Hexagonal AuBiO2 from first principles

AuBiO2 was derived from CuBiO2 (P63/mmc) by replacing Cu by Au.

We optimised the atoms and lattice with plane-wave HSE06 in VASP, keeping the symmetry. For comparison we relaxed it with r2SCAN (VASP) and the machine-learned potential MACE-MPA-0.

Computing times, on virtual CPUs of a shared Intel Xeon server
Method | k-points | One run
HSE06 (VASP) | 3×3×1 | not given
r2SCAN (VASP) | 7×7×2 | not given
rSCAN (GPAW) | 7×7×2 | 4.9 min on 4 CPUs
TASK (VASP) | 7×7×2 | not given
N12-SX (VASP) | 4×4×1 | not given
MACE-MPA-0 | n/a | under 1 s on 1 CPU
One run is the wall time to compute the 8-atom cell from scratch, at fixed geometry with those k-points, plus any analysis of its bands, orbitals and charges, which differs between methods. Semilocal runs correct the energies, forces and stresses of HSE06 (VASP) for a coarse k-mesh, and a single run's time leaves them out.

A machine-learned potential finds that this structure, once disturbed, distorts and gains at least 27 meV per atom. Spin-orbit coupling is left out of the properties listed below, though the crystal holds Bi. Optical values are for the mean permittivity over polarisations, from direct transitions, broadened by 0.1 eV or more, and lack excitons, local fields and phonons. They have a k-mesh of their own (16×16×6), which can leave them a few per cent off. For HSE06 they come from its own bands, often on a coarser mesh. The onset of absorption is not the band gap. In tests on known crystals, it was typically 23% too low in PBEsol and 8% too low in r2SCAN, but 9% too high with the hybrid HSE06. The HSE06 k-mesh is coarse, which can put its gap about 0.1 eV off.

The crystal is hexagonal (P63/mmc). Its primitive cell in POSCAR format:
AuBiO2
1.0
3.7247 0 0
-1.8624 3.2257 0
0 0 12.225
O Au Bi
4 2 2
Direct
0.3333 0.6667 0.0854
0.6667 0.3333 0.9146
0.6667 0.3333 0.5854
0.3333 0.6667 0.4146
0.3333 0.6667 0.25
0.6667 0.3333 0.75
0 0 0
0 0 0.5

Property | HSE06 | r2SCAN | MACE-MPA-0
Band gap (eV) | 1.48 | 0.71 | n/a
Formation energy (eV/atom) | −0.651 | −0.764 | −0.832
Volume per atom (Å³) | 18.36 | 18.47 | 18.73
Onset of strong absorption (10 per μm), in eV | 3.23 | 2.54 | n/a

In HSE06 the gap is indirect; the valence edge is mainly O p; the conduction edge is mainly Bi p. Local-orbital LDA in the program GPAW disagrees on the band gap, giving 0.27 eV. TASK in the program GPAW has no result, as it didn't converge within the allowed steps.

At 0 K, PBEsol in the program VASP finds no imaginary vibration at the zone centre, though MACE-MPA-0 finds it unstable, with imaginary vibration in a supercell of 32 atoms (down to 87i cm⁻¹).